Relaxed structures: PdF4

In PdF4, a fraction x of the Pd atoms was replaced by Pt. Every composition used one cell of 10 atoms with 2 of these sites, and the atoms and the lattice relaxed.

PdF4 (I41md), relaxed in HSE06 (VASP):
{"group": "I4_1md", "cell": {"a": 6.586, "c": 6.006}, "sites": [["F", "8b", 0, 0.293, 0.0141], ["F", "8b", 0, 0.3004, 0.4773], ["Pd", "4a", 0, 0, 0.0152]]}

PdF4 (I41md), relaxed in PBEsol (VASP):
{"group": "I4_1md", "cell": {"a": 6.551, "c": 5.878}, "sites": [["F", "8b", 0, 0.2946, 0.4822], ["F", "8b", 0, 0.2973, 0.0085], ["Pd", "4a", 0, 0, 0.0166]]}

PdF4 (I41md), relaxed in LDA (GPAW):
{"group": "I4_1md", "cell": {"a": 6.486, "c": 5.51}, "sites": [["F", "8b", 0, 0.2938, 0.4918], ["F", "8b", 0, 0.296, 0.9991], ["Pd", "4a", 0, 0, 0.0162]]}

PdF4 (I41md), relaxed in SCAN+rVV10 (VASP):
{"group": "I4_1md", "cell": {"a": 6.554, "c": 5.622}, "sites": [["F", "8b", 0, 0.2949, 0.0007], ["F", "8b", 0, 0.2953, 0.4906], ["Pd", "4a", 0, 0, 0.0153]]}

PdF4 (I41md), relaxed in HSEsol (VASP):
{"group": "I4_1md", "cell": {"a": 6.514, "c": 5.887}, "sites": [["F", "8b", 0, 0.2938, 0.0119], ["F", "8b", 0, 0.2991, 0.4797], ["Pd", "4a", 0, 0, 0.0147]]}

PdF4 (I41md), relaxed in BLYP (SIESTA):
{"group": "I4_1md", "cell": {"a": 6.734, "c": 5.853}, "sites": [["F", "8b", 0, 0.2948, 0.4884], ["F", "8b", 0, 0.2964, 0.0019], ["Pd", "4a", 0, 0, 0.0175]]}

PdPtF8 (Imm2), relaxed in PBEsol (VASP) (doubtful: two programs disagree under PBEsol):
{"group": "Imm2", "cell": {"a": 6.611, "b": 6.632, "c": 5.851}, "sites": [["F", "4c", 0.2037, 0.5, 0.4938], ["F", "4c", 0.2054, 0.5, 0.0165], ["F", "4d", 0, 0.2015, 0.2417], ["F", "4d", 0, 0.207, 0.7663], ["Pd", "2b", 0, 0.5, 0.2327], ["Pt", "2a", 0, 0, 0.9848]]}

PdPtF8 (Imm2), relaxed in r2SCAN (VASP) (doubtful: two programs disagree under PBEsol):
{"group": "Imm2", "cell": {"a": 6.65, "b": 6.654, "c": 5.743}, "sites": [["F", "4c", 0.204, 0.5, 0.0134], ["F", "4c", 0.2052, 0.5, 0.4967], ["F", "4d", 0, 0.2045, 0.246], ["F", "4d", 0, 0.2065, 0.7614], ["Pd", "2b", 0, 0.5, 0.2339], ["Pt", "2a", 0, 0, 0.9851]]}

PdPtF8 (Imm2), relaxed in LDA (GPAW) (doubtful: it relaxed to a cell whose proportions differ from the given one's by over 8%):
{"group": "Imm2", "cell": {"a": 6.512, "b": 6.562, "c": 5.48}, "sites": [["F", "4c", 0.2058, 0.5, 0.5025], ["F", "4c", 0.2074, 0.5, 0.0051], ["F", "4d", 0, 0.2023, 0.2506], ["F", "4d", 0, 0.2064, 0.7597], ["Pd", "2b", 0, 0.5, 0.2316], ["Pt", "2a", 0, 0, 0.9867]]}

PdPtF8 (Imm2), relaxed in SCAN+rVV10 (VASP):
{"group": "Imm2", "cell": {"a": 6.604, "b": 6.623, "c": 5.602}, "sites": [["F", "4c", 0.205, 0.5, 0.5005], ["F", "4c", 0.2052, 0.5, 0.0088], ["F", "4d", 0, 0.2052, 0.25], ["F", "4d", 0, 0.2073, 0.7581], ["Pd", "2b", 0, 0.5, 0.2336], ["Pt", "2a", 0, 0, 0.9857]]}

PdPtF8 (Imm2), relaxed in HSEsol (VASP):
{"group": "Imm2", "cell": {"a": 6.558, "b": 6.581, "c": 5.861}, "sites": [["F", "4c", 0.2043, 0, 0.7654], ["F", "4c", 0.207, 0, 0.2401], ["F", "4d", 0, 0.2946, 0.9898], ["F", "4d", 0, 0.3001, 0.521], ["Pd", "2b", 0, 0.5, 0.7361], ["Pt", "2a", 0, 0, 0.9854]]}

PdPtF8 (Imm2), relaxed in BLYP (SIESTA):
{"group": "Imm2", "cell": {"a": 6.751, "b": 6.811, "c": 5.827}, "sites": [["F", "4c", 0.2046, 0.5, 0.5005], ["F", "4c", 0.2063, 0.5, 0.0075], ["F", "4d", 0, 0.2012, 0.2483], ["F", "4d", 0, 0.2048, 0.7628], ["Pd", "2b", 0, 0.5, 0.2294], ["Pt", "2a", 0, 0, 0.9863]]}

PtF4 (I41md), relaxed in HSE06 (VASP) (doubtful: two programs disagree under PBEsol):
{"group": "I4_1md", "cell": {"a": 6.693, "c": 5.958}, "sites": [["F", "8b", 0, 0.2928, 0.0108], ["F", "8b", 0, 0.2983, 0.4812], ["Pt", "4a", 0, 0, 0.0141]]}

PtF4 (I41md), relaxed in r2SCAN (VASP) (doubtful: two programs disagree under PBEsol):
{"group": "I4_1md", "cell": {"a": 6.708, "c": 5.734}, "sites": [["F", "8b", 0, 0.2939, 0.489], ["F", "8b", 0, 0.2941, 0.0025], ["Pt", "4a", 0, 0, 0.0151]]}

PtF4 (I41md), relaxed in LDA (GPAW):
{"group": "I4_1md", "cell": {"a": 6.569, "c": 5.472}, "sites": [["F", "8b", 0, 0.2924, 0.493], ["F", "8b", 0, 0.2943, 0.9983], ["Pt", "4a", 0, 0, 0.0154]]}

PtF4 (I41md), relaxed in SCAN+rVV10 (VASP):
{"group": "I4_1md", "cell": {"a": 6.671, "c": 5.588}, "sites": [["F", "8b", 0, 0.2926, 0.4926], ["F", "8b", 0, 0.2937, 0.9988], ["Pt", "4a", 0, 0, 0.0152]]}

PtF4 (I41md), relaxed in HSEsol (VASP):
{"group": "I4_1md", "cell": {"a": 6.63, "c": 5.833}, "sites": [["F", "8b", 0, 0.2933, 0.0082], ["F", "8b", 0, 0.2969, 0.484], ["Pt", "4a", 0, 0, 0.0137]]}

PtF4 (I41md), relaxed in BLYP (SIESTA):
{"group": "I4_1md", "cell": {"a": 6.801, "c": 5.824}, "sites": [["F", "8b", 0, 0.2935, 0.4909], ["F", "8b", 0, 0.2959, 0.9996], ["Pt", "4a", 0, 0, 0.017]]}
